Relaxed structures: Ga4AlPSb4

Films of Ga4AlPSb4 with (11-20) faces were cut to different thicknesses. Each has the bulk's composition, and bare surfaces. Indices refer to the conventional cell of the ordered crystal (R3m). The in-plane lattice was held at the bulk's, and all atoms relaxed.

Ga4AlPSb4 (R3m), relaxed in r2SCAN:
{"group": "R3m", "cell": {"a": 4.257, "c": 52.012}, "sites": [["Al", "3a", 0, 0, 0.3956], ["Ga", "3a", 0, 0, 0.004], ["Ga", "3a", 0, 0, 0.2], ["Ga", "3a", 0, 0, 0.602], ["Ga", "3a", 0, 0, 0.798], ["P", "3a", 0, 0, 0.3501], ["Sb", "3a", 0, 0, 0.1491], ["Sb", "3a", 0, 0, 0.5511], ["Sb", "3a", 0, 0, 0.7472], ["Sb", "3a", 0, 0, 0.9529]]}

Ga4AlPSb4 (R3m), relaxed in PBEsol:
{"group": "R3m", "cell": {"a": 4.241, "c": 51.846}, "sites": [["Al", "3a", 0, 0, 0.3955], ["Ga", "3a", 0, 0, 0.0042], ["Ga", "3a", 0, 0, 0.2], ["Ga", "3a", 0, 0, 0.602], ["Ga", "3a", 0, 0, 0.798], ["P", "3a", 0, 0, 0.3499], ["Sb", "3a", 0, 0, 0.1492], ["Sb", "3a", 0, 0, 0.5511], ["Sb", "3a", 0, 0, 0.7472], ["Sb", "3a", 0, 0, 0.953]]}

The (11-20) surface of Ga4AlPSb4 (R3m), 4.2 Å film, relaxed in r2SCAN:
20
Lattice="17.5109 -0.001 0 -1.0343 7.2997 0 0 0 15.1207" pbc="T T F"
Sb 9.13 2.779 6.139
Sb 12.229 5.822 6.133
Sb 4.994 7.032 6.137
Sb 1.855 4.014 6.173
P 16.298 1.279 6.71
Ga 6.851 1.999 7.229
Ga 9.959 5.036 7.24
Ga 2.7 6.289 7.213
Ga -0.438 3.398 7.309
Al 14.168 0.671 7.4
Al 13.651 4.321 7.721
Ga -0.955 7.048 7.812
Ga 10.476 1.387 7.881
Ga 3.217 2.639 7.908
Ga 6.334 5.649 7.892
P 15.781 4.929 8.41
Sb 2.372 0.364 8.947
Sb 12.746 2.172 8.988
Sb 5.511 3.382 8.983
Sb 8.613 6.429 8.982

The (11-20) surface of Ga4AlPSb4 (R3m), 4.2 Å film, relaxed in PBEsol:
20
Lattice="17.4545 0 0 -1.0305 7.2732 0 0 0 15.1207" pbc="T T F"
Sb 9.099 2.77 6.137
Sb 12.19 5.794 6.119
Sb 4.971 7.012 6.135
Sb 1.84 4.018 6.163
P 16.244 1.279 6.674
Ga 6.837 1.983 7.249
Ga 2.691 6.272 7.233
Ga -0.44 3.391 7.314
Ga 9.94 5.008 7.257
Al 14.127 0.656 7.41
Al 13.612 4.292 7.711
Ga -0.956 7.028 7.807
Ga 10.455 1.372 7.864
Ga 3.206 2.636 7.888
Ga 6.322 5.619 7.871
P 15.729 4.916 8.446
Sb 2.355 0.381 8.958
Sb 12.706 2.158 9.002
Sb 5.486 3.376 8.986
Sb 8.584 6.407 8.984

The (11-20) surface of Ga4AlPSb4 (R3m), 6.4 Å film, relaxed in r2SCAN:
30
Lattice="17.5109 -0.001 0 -1.0343 7.2997 0 0 0 17.2413" pbc="T T F"
Sb 9.316 2.548 6.182
Sb 1.887 3.925 6.18
Sb 12.566 5.468 6.179
Sb 5.147 6.869 6.176
P 16.474 1.169 6.572
Ga 2.645 6.356 6.845
Al 14.255 0.607 6.937
Ga 6.816 2.032 6.856
Ga 10.06 4.985 6.862
Ga 16.96 3.433 7.059
Ga 17.209 0.1 8.621
Sb 2.343 0.472 8.621
Ga 10.129 1.722 8.621
Sb 12.795 2.035 8.621
Ga 2.75 3.119 8.621
Sb 5.43 3.442 8.621
Al 13.445 4.639 8.621
P 15.832 4.888 8.621
Ga 5.971 6.067 8.621
Sb 8.651 6.384 8.621
Ga 16.96 3.433 10.183
Al 14.255 0.607 10.304
Ga 6.816 2.032 10.385
Ga 10.06 4.985 10.379
Ga 2.645 6.356 10.397
P 16.474 1.169 10.67
Sb 9.316 2.548 11.059
Sb 1.887 3.925 11.061
Sb 12.566 5.468 11.063
Sb 5.147 6.869 11.065

The (11-20) surface of Ga4AlPSb4 (R3m), 6.4 Å film, relaxed in PBEsol:
30
Lattice="17.4545 0 0 -1.0305 7.2732 0 0 0 17.2413" pbc="T T F"
Sb 9.287 2.532 6.184
Sb 1.884 3.905 6.179
Sb 12.533 5.433 6.174
Sb 5.137 6.835 6.178
P 16.438 1.158 6.56
Ga 6.794 2.019 6.884
Ga 10.037 4.959 6.892
Ga 2.643 6.327 6.873
Al 14.221 0.587 6.976
Ga 16.911 3.417 7.081
Ga 17.13 0.109 8.621
Sb 2.326 0.483 8.621
Ga 10.079 1.743 8.621
Sb 12.747 2.042 8.621
Ga 2.713 3.138 8.621
Sb 5.399 3.443 8.621
Al 13.391 4.651 8.621
P 15.781 4.882 8.621
Ga 5.937 6.073 8.621
Sb 8.62 6.374 8.621
Ga 16.911 3.417 10.161
Al 14.221 0.587 10.266
Ga 10.037 4.959 10.349
Ga 6.794 2.019 10.358
Ga 2.643 6.327 10.368
P 16.438 1.158 10.681
Sb 9.287 2.532 11.057
Sb 1.884 3.905 11.062
Sb 12.533 5.433 11.067
Sb 5.137 6.835 11.063

The (11-20) surface of Ga4AlPSb4 (R3m), 8.5 Å film, relaxed in r2SCAN:
40
Lattice="17.5109 -0.001 0 -1.0343 7.2997 0 0 0 19.362" pbc="T T F"
Sb 9.366 2.527 6.112
Sb 1.863 3.917 6.144
Sb 12.554 5.5 6.094
Sb 5.104 6.865 6.1
P 16.486 1.17 6.713
Ga 6.908 1.958 6.902
Ga 10.101 4.93 6.917
Ga 2.657 6.298 6.93
Al 14.279 0.556 7.065
Ga 17.022 3.421 7.239
Ga 2.913 3.005 8.429
Al 13.475 4.582 8.447
Ga 6.038 5.964 8.438
Ga 10.224 1.63 8.481
Sb 8.677 6.329 8.639
Ga 17.259 0.041 8.66
Sb 2.389 0.415 8.708
Sb 12.852 2.005 8.704
Sb 5.545 3.362 8.652
P 15.837 4.859 8.7
P 16.354 1.209 10.662
Sb 9.194 2.679 10.723
Ga 16.742 3.691 10.702
Sb 1.872 4.065 10.654
Sb 12.334 5.655 10.658
Sb 5.028 7.012 10.71
Al 13.992 0.932 10.915
Ga 6.555 2.314 10.924
Ga 9.706 5.279 10.881
Ga 2.396 6.655 10.932
Ga 16.505 7.071 12.123
Al 13.762 4.206 12.297
Ga 10.618 1.281 12.445
Ga 3.174 2.648 12.432
Ga 6.391 5.608 12.46
P 15.969 4.82 12.649
Sb 2.381 0.267 13.218
Sb 13.072 1.85 13.268
Sb 5.621 3.215 13.262
Sb 8.849 6.177 13.25

The (11-20) surface of Ga4AlPSb4 (R3m), 8.5 Å film, relaxed in PBEsol:
40
Lattice="17.4545 0 0 -1.0305 7.2732 0 0 0 19.362" pbc="T T F"
Sb 9.344 2.516 6.114
Sb 1.856 3.9 6.141
Sb 12.512 5.483 6.081
Sb 5.082 6.838 6.1
P 16.444 1.159 6.719
Ga 6.898 1.94 6.928
Ga 10.078 4.907 6.947
Ga 2.649 6.266 6.96
Al 14.24 0.538 7.121
Ga -0.478 3.405 7.268
Ga 2.905 2.999 8.418
Al 13.425 4.581 8.431
Ga 6.011 5.948 8.431
Ga 10.183 1.632 8.482
Sb 8.642 6.312 8.649
Ga 17.197 0.039 8.674
Sb 2.378 0.417 8.729
Sb 12.802 2.013 8.73
Sb 5.529 3.351 8.665
P 15.783 4.85 8.708
Sb 1.863 4.054 10.633
Sb 12.287 5.65 10.631
P 16.298 1.213 10.653
Sb 9.157 2.675 10.713
Ga 16.682 3.676 10.688
Sb 5.014 6.988 10.697
Al 13.94 0.944 10.931
Ga 6.527 2.312 10.931
Ga 9.668 5.269 10.88
Ga 2.39 6.635 10.944
Ga -0.993 7.042 12.094
Al 13.724 4.174 12.241
Ga 10.593 1.27 12.415
Ga 3.164 2.63 12.402
Ga 6.383 5.577 12.434
P 15.929 4.796 12.643
Sb 2.371 0.263 13.221
Sb 8.829 6.153 13.248
Sb 13.027 1.847 13.281
Sb 5.597 3.201 13.262
